Crystal record: Sb2BiPO10 (C2)

This crystal was modelled from SbPO5 (C2/c) by replacing 50% of the P by As in an ordered pattern, then replacing As by Bi.

How was it computed?
We optimised the atoms and lattice with plane-wave PBE in Quantum ESPRESSO, keeping the symmetry. We then ran the hybrid HSE06@PBE (GPAW) on the result. For comparison we relaxed it with the machine-learned potential MACE-MPA-0.

Computing times, on virtual CPUs of a shared server
Method | k-points | One run
PBE (Quantum ESPRESSO) | 5×5×4 | 2.3 min on 8 CPUs
LAK (VASP) | 5×5×4 | not given
HSE06@PBE (GPAW) | 3×3×2 | not given
MACE-MPA-0 | n/a | under 1 s on 1 CPU
One run is the wall time to compute the 14-atom cell from scratch, at fixed geometry with those k-points, plus any analysis of its bands, orbitals and charges, which differs between methods.

Spin-orbit coupling is left out of the properties listed below, though the crystal holds Bi. The formation energy's elemental references include orthorhombic P.

Where are the atoms?
data_Sb2BiPO10
_symmetry_space_group_name_H-M 'C2'
_symmetry_Int_Tables_number 5
_cell_length_a 6.788
_cell_length_b 8.951
_cell_length_c 7.301
_cell_angle_alpha 90
_cell_angle_beta 113.29
_cell_angle_gamma 90
loop_
_atom_site_label
_atom_site_fract_x
_atom_site_fract_y
_atom_site_fract_z
O1 0.2902 0.0591 0.2747
O2 0.1776 0.4143 0.1545
O3 0 0.9136 0
O4 0 0.0852 0.5
O5 0.3603 0.3154 0.6298
O6 0.1024 0.2137 0.8832
Bi1 0 0.677 0.5
P1 0 0.3131 0
Sb1 0.0098 0.0031 0.76

What does the calculation predict?
Band gap (eV): PBE gives 1.07, HSE06@PBE gives 2.38
Formation energy (eV/atom): PBE gives −1.209, MACE-MPA-0 gives −1.438
Volume per atom (Å³): PBE gives 14.55, MACE-MPA-0 gives 14.50
Bulk modulus (GPa): MACE-MPA-0 gives 59

In PBE the gap is direct; the valence edge is mainly O p; the conduction edge is mainly O p.

What is known of its stability?
At 0 K, MACE-MPA-0 finds no imaginary vibration in a supercell of 56 atoms.